Relaxed structures from a DFT study of K on Ga's site in GaN (P63mc)

They can include metastable forms, forms that only their symmetry keeps from distorting, and reference structures, such as a clean host or a free molecule. Many lattices were held, and may come from another functional.

A supercell with the defect (35 Ga, 1 K and 36 N atoms, charge -2), relaxed in r2SCAN:
72
Lattice="9.567 0 0 4.7835 8.2853 0 0 0 10.3854" pbc="T T T"
Ga 4.784 4.604 0.005
K 9.567 1.842 0.186
N 3.18 1.838 1.963
N 6.389 1.839 1.963
N 4.784 4.603 1.964
N 7.981 4.597 1.963
N 11.155 4.597 1.963
N 6.377 7.375 1.963
N 9.568 7.365 1.956
N 12.759 7.375 1.963
Ga 4.784 0.923 2.587
N 9.568 1.842 2.593
Ga 3.183 3.679 2.592
Ga 6.386 3.679 2.592
Ga 7.972 6.444 2.587
Ga 11.164 6.444 2.587
Ga 4.784 6.453 2.592
Ga 1.621 0.906 2.696
Ga 7.948 0.906 2.696
Ga 9.568 3.713 2.696
N 4.784 0.917 4.544
N 3.193 3.685 4.548
N 6.376 3.685 4.548
N 4.784 6.441 4.548
N 7.977 6.447 4.544
N 11.159 6.447 4.544
N 1.663 0.882 4.646
N 7.905 0.882 4.646
N 9.568 3.761 4.646
Ga 9.568 1.841 5.083
Ga 3.216 1.847 5.22
Ga 6.353 1.847 5.22
Ga 4.784 4.603 5.202
Ga 7.955 4.624 5.22
Ga 11.18 4.623 5.22
Ga 6.387 7.339 5.221
Ga 12.749 7.339 5.22
Ga 9.568 7.365 5.205
N 9.568 1.842 7.107
N 3.219 1.863 7.144
N 6.349 1.863 7.144
N 7.941 4.619 7.144
N 11.195 4.619 7.144
N 6.375 7.33 7.144
N 12.76 7.33 7.144
N 4.784 4.604 7.158
N 9.568 7.366 7.164
Ga 1.606 0.916 7.759
Ga 4.784 0.927 7.832
Ga 7.963 0.916 7.759
Ga 3.19 3.684 7.808
Ga 6.379 3.684 7.808
Ga 9.568 3.696 7.759
Ga 4.784 6.445 7.808
Ga 7.969 6.443 7.832
Ga 11.167 6.443 7.832
N 1.87 0.763 9.593
N 7.698 0.763 9.593
N 9.568 4.001 9.594
N 4.784 0.931 9.774
N 3.192 3.685 9.764
N 6.377 3.685 9.764
N 4.784 6.442 9.764
N 7.965 6.441 9.775
N 11.17 6.44 9.775
Ga 3.188 1.817 10.367
Ga 6.381 1.817 10.367
Ga 7.996 4.615 10.368
Ga 11.14 4.615 10.368
Ga 6.399 7.38 10.367
Ga 9.568 7.366 10.369
Ga 12.736 7.38 10.367

A supercell with the defect (95 Ga, 1 K and 96 N atoms, charge -2), relaxed in r2SCAN:
192
Lattice="12.756 0 0 6.378 11.047 0 0 0 15.5782" pbc="T T T"
Ga 6.379 1.849 0.01
Ga 4.779 4.601 -0.001
Ga 7.979 4.6 -0.001
Ga 6.379 7.372 -0.001
Ga 9.561 7.361 0.01
Ga 15.952 7.362 0.01
K 12.756 1.842 0.126
N 3.188 1.839 1.957
N 6.377 1.847 1.97
N 9.565 1.839 1.957
N 4.781 4.602 1.962
N 7.974 4.602 1.962
N 11.162 4.604 1.958
N 14.348 4.604 1.957
N 6.377 7.367 1.962
N 9.562 7.362 1.97
N 12.755 7.362 1.957
N 15.949 7.362 1.97
N 7.973 10.127 1.958
N 11.159 10.127 1.957
N 14.351 10.127 1.957
N 17.536 10.127 1.957
Ga 4.78 0.923 2.594
Ga 7.973 0.923 2.595
N 12.755 1.841 2.561
Ga 3.178 3.676 2.593
Ga 6.377 3.684 2.597
Ga 9.577 3.676 2.593
Ga 4.785 6.443 2.597
Ga 7.97 6.443 2.597
Ga 11.159 6.441 2.595
Ga 14.351 6.441 2.594
Ga 6.377 9.218 2.593
Ga 9.563 9.206 2.595
Ga 12.755 9.205 2.585
Ga 15.947 9.206 2.595
Ga 1.621 0.905 2.671
Ga 11.133 0.905 2.67
Ga 12.755 3.714 2.671
N 12.756 9.206 4.548
N 1.665 0.882 4.633
N 4.794 0.921 4.556
N 7.963 0.921 4.556
N 11.092 0.881 4.633
N 3.189 3.683 4.561
N 6.379 3.685 4.556
N 9.568 3.683 4.561
N 12.757 3.764 4.633
N 4.786 6.444 4.556
N 7.972 6.444 4.556
N 11.157 6.454 4.556
N 14.356 6.454 4.556
N 6.378 9.208 4.561
N 9.573 9.198 4.556
N 15.94 9.198 4.556
Ga 12.757 1.842 5.036
Ga 3.211 1.843 5.221
Ga 6.379 1.842 5.192
Ga 9.546 1.842 5.221
Ga 4.784 4.604 5.191
Ga 7.973 4.604 5.191
Ga 11.151 4.621 5.221
Ga 14.362 4.622 5.221
Ga 6.379 7.366 5.191
Ga 9.568 7.366 5.192
Ga 12.756 7.367 5.189
Ga 15.945 7.366 5.191
Ga 7.983 10.11 5.221
Ga 11.163 10.127 5.189
Ga 14.35 10.126 5.189
Ga 17.53 10.109 5.221
N 6.377 1.842 7.149
N 12.755 1.84 7.09
N 4.788 4.606 7.147
N 7.967 4.606 7.147
N 6.377 7.358 7.147
N 9.565 7.363 7.149
N 12.755 7.367 7.147
N 15.946 7.363 7.149
N 11.163 10.125 7.147
N 14.347 10.124 7.147
N 3.201 1.846 7.17
N 9.554 1.846 7.17
N 11.15 4.61 7.17
N 14.361 4.61 7.17
N 7.973 10.113 7.17
N 17.537 10.112 7.17
Ga 1.577 0.93 7.764
Ga 4.787 0.917 7.795
Ga 7.967 0.917 7.795
Ga 11.177 0.929 7.764
Ga 3.197 3.687 7.794
Ga 6.378 3.682 7.793
Ga 9.559 3.686 7.794
Ga 12.756 3.663 7.764
Ga 4.783 6.444 7.792
Ga 7.972 6.444 7.792
Ga 11.161 6.449 7.795
Ga 14.35 6.449 7.795
Ga 6.377 9.196 7.794
Ga 9.571 9.203 7.795
Ga 12.755 9.205 7.795
Ga 15.939 9.203 7.795
N 1.593 0.923 9.728
N 4.792 0.915 9.742
N 7.966 0.915 9.742
N 11.164 0.922 9.728
N 3.2 3.689 9.735
N 6.379 3.683 9.746
N 9.558 3.688 9.735
N 12.757 3.68 9.728
N 4.785 6.444 9.746
N 7.973 6.444 9.746
N 11.164 6.454 9.742
N 14.35 6.454 9.742
N 6.379 9.195 9.735
N 9.576 9.203 9.742
N 12.757 9.206 9.75
N 15.937 9.202 9.742
Ga 3.193 1.844 10.368
Ga 6.379 1.84 10.396
Ga 9.565 1.844 10.368
Ga 12.757 1.841 10.4
Ga 4.785 4.604 10.395
Ga 7.973 4.604 10.395
Ga 11.159 4.604 10.368
Ga 14.355 4.604 10.368
Ga 6.379 7.365 10.396
Ga 9.569 7.365 10.396
Ga 12.757 7.365 10.398
Ga 15.945 7.365 10.396
Ga 7.972 10.123 10.368
Ga 11.162 10.127 10.398
Ga 14.351 10.127 10.398
Ga 17.541 10.123 10.368
N 6.377 1.842 12.342
N 3.21 1.855 12.299
N 9.545 1.855 12.299
N 4.788 4.605 12.346
N 7.967 4.605 12.346
N 11.138 4.613 12.299
N 14.374 4.613 12.299
N 6.378 7.359 12.346
N 9.565 7.363 12.342
N 12.755 7.362 12.349
N 15.945 7.363 12.342
N 7.97 10.1 12.3
N 11.159 10.127 12.349
N 14.351 10.126 12.349
N 17.54 10.1 12.299
N 12.755 1.84 12.354
Ga 1.626 0.902 12.966
Ga 4.776 0.926 12.995
Ga 7.979 0.926 12.995
Ga 11.129 0.902 12.966
Ga 3.182 3.678 12.976
Ga 6.378 3.68 12.989
Ga 9.573 3.677 12.976
Ga 12.756 3.718 12.966
Ga 4.781 6.445 12.989
Ga 7.974 6.445 12.989
Ga 11.159 6.434 12.995
Ga 14.352 6.434 12.995
Ga 6.377 9.214 12.976
Ga 9.557 9.208 12.995
Ga 12.755 9.205 12.995
Ga 15.953 9.208 12.995
N 1.921 0.734 14.791
N 10.84 0.736 14.792
N 12.757 4.06 14.79
N 4.839 0.925 14.943
N 7.918 0.924 14.943
N 3.192 3.684 14.937
N 6.379 3.691 14.945
N 9.566 3.683 14.937
N 4.791 6.441 14.945
N 7.966 6.441 14.946
N 11.131 6.49 14.943
N 14.382 6.49 14.943
N 6.378 9.205 14.936
N 9.591 9.157 14.943
N 12.756 9.206 14.946
N 15.921 9.157 14.943
Ga 3.218 1.817 15.557
Ga 9.539 1.816 15.557
Ga 11.169 4.64 15.557
Ga 14.344 4.64 15.557
Ga 12.756 7.358 15.565
Ga 8.008 10.115 15.557
Ga 11.155 10.13 15.565
Ga 14.356 10.13 15.565
Ga 17.503 10.116 15.557

A supercell with the defect (35 Ga, 1 K and 36 N atoms, charge -2), relaxed in HSE06 with r2SCAN's correction to the forces for the k-mesh:
72
Lattice="9.5511 0 0 4.7755 8.2715 0 0 0 10.3603" pbc="T T T"
K 9.552 1.839 0.146
N 9.548 7.35 1.946
N 3.172 1.833 1.955
N 6.374 1.833 1.955
N 4.773 4.593 1.953
N 7.964 4.587 1.955
N 11.133 4.587 1.955
N 6.363 7.36 1.955
N 12.733 7.36 1.955
N 9.548 1.836 2.541
Ga 4.773 0.919 2.574
Ga 3.174 3.671 2.577
Ga 6.372 3.671 2.577
Ga 4.773 6.44 2.577
Ga 7.955 6.431 2.574
Ga 11.142 6.431 2.574
Ga 1.609 0.906 2.678
Ga 7.937 0.906 2.679
Ga 9.548 3.697 2.679
N 4.778 0.917 4.528
N 3.19 3.681 4.531
N 6.367 3.681 4.531
N 4.778 6.432 4.531
N 7.966 6.439 4.528
N 11.142 6.439 4.528
N 1.656 0.886 4.627
N 7.901 0.886 4.628
N 9.554 3.749 4.628
Ga 9.553 1.841 5.086
Ga 3.21 1.846 5.198
Ga 6.345 1.846 5.198
Ga 4.778 4.598 5.182
Ga 7.945 4.617 5.198
Ga 11.162 4.617 5.198
Ga 6.377 7.331 5.198
Ga 12.73 7.331 5.198
Ga 9.553 7.355 5.185
N 9.548 1.836 7.098
N 3.21 1.857 7.118
N 6.335 1.857 7.118
N 4.773 4.593 7.135
N 7.923 4.608 7.118
N 11.173 4.608 7.118
N 6.361 7.314 7.118
N 12.735 7.314 7.118
N 9.548 7.35 7.141
Ga 1.605 0.908 7.737
Ga 7.941 0.908 7.737
Ga 9.548 3.693 7.737
Ga 4.773 0.923 7.805
Ga 3.181 3.674 7.781
Ga 6.365 3.674 7.781
Ga 4.773 6.432 7.781
Ga 7.952 6.429 7.805
Ga 11.145 6.429 7.805
N 1.877 0.758 9.565
N 7.678 0.757 9.565
N 9.554 4.004 9.566
N 4.778 0.931 9.744
N 3.188 3.68 9.734
N 6.368 3.68 9.734
N 4.778 6.434 9.735
N 7.954 6.431 9.744
N 11.153 6.431 9.744
Ga 3.186 1.815 10.337
Ga 6.369 1.815 10.336
Ga 7.984 4.611 10.336
Ga 11.123 4.611 10.337
Ga 6.392 7.368 10.337
Ga 9.553 7.355 10.335
Ga 12.714 7.367 10.337
Ga 4.778 4.598 10.357

A supercell with the defect (35 Ga, 1 K and 36 N atoms, charge -2), relaxed in PBEsol with r2SCAN's correction to the forces for the k-mesh:
72
Lattice="9.5416 0 0 4.7708 8.2633 0 0 0 10.3637" pbc="T T T"
K 9.543 1.838 0.172
N 9.538 7.342 1.944
N 3.168 1.831 1.951
N 6.367 1.831 1.951
N 4.768 4.588 1.952
N 7.955 4.582 1.952
N 11.122 4.582 1.952
N 6.356 7.352 1.952
N 12.721 7.352 1.951
Ga 4.768 0.918 2.575
N 9.538 1.834 2.571
Ga 3.171 3.667 2.58
Ga 6.365 3.667 2.58
Ga 4.768 6.432 2.58
Ga 7.947 6.424 2.575
Ga 11.131 6.424 2.575
Ga 1.614 0.901 2.68
Ga 7.922 0.901 2.68
Ga 9.538 3.701 2.68
N 4.774 0.916 4.526
N 3.187 3.677 4.531
N 6.361 3.677 4.531
N 4.774 6.426 4.531
N 7.958 6.432 4.527
N 11.131 6.432 4.526
N 1.661 0.882 4.627
N 7.887 0.882 4.627
N 9.545 3.753 4.627
Ga 9.544 1.84 5.066
Ga 3.21 1.845 5.202
Ga 6.337 1.845 5.202
Ga 4.773 4.594 5.185
Ga 7.936 4.614 5.202
Ga 11.153 4.614 5.202
Ga 6.372 7.323 5.202
Ga 9.544 7.348 5.188
Ga 12.716 7.322 5.202
N 9.538 1.834 7.082
N 3.207 1.855 7.121
N 6.328 1.855 7.121
N 4.768 4.588 7.136
N 7.916 4.603 7.121
N 11.162 4.603 7.121
N 6.355 7.307 7.122
N 9.538 7.343 7.142
N 12.722 7.307 7.121
Ga 1.598 0.91 7.735
Ga 7.937 0.91 7.735
Ga 9.539 3.683 7.736
Ga 4.768 0.921 7.81
Ga 3.178 3.671 7.786
Ga 6.358 3.67 7.786
Ga 4.768 6.425 7.786
Ga 7.944 6.422 7.81
Ga 11.133 6.422 7.81
N 1.866 0.763 9.566
N 7.682 0.763 9.566
N 9.545 3.991 9.566
N 4.773 0.931 9.748
N 3.186 3.677 9.737
N 6.362 3.676 9.737
N 4.773 6.427 9.737
N 7.945 6.425 9.748
N 11.143 6.424 9.748
Ga 3.18 1.816 10.34
Ga 6.366 1.815 10.34
Ga 7.976 4.603 10.341
Ga 11.113 4.602 10.341
Ga 9.544 7.348 10.34
Ga 6.383 7.362 10.341
Ga 12.705 7.362 10.34
Ga 4.774 4.594 10.362
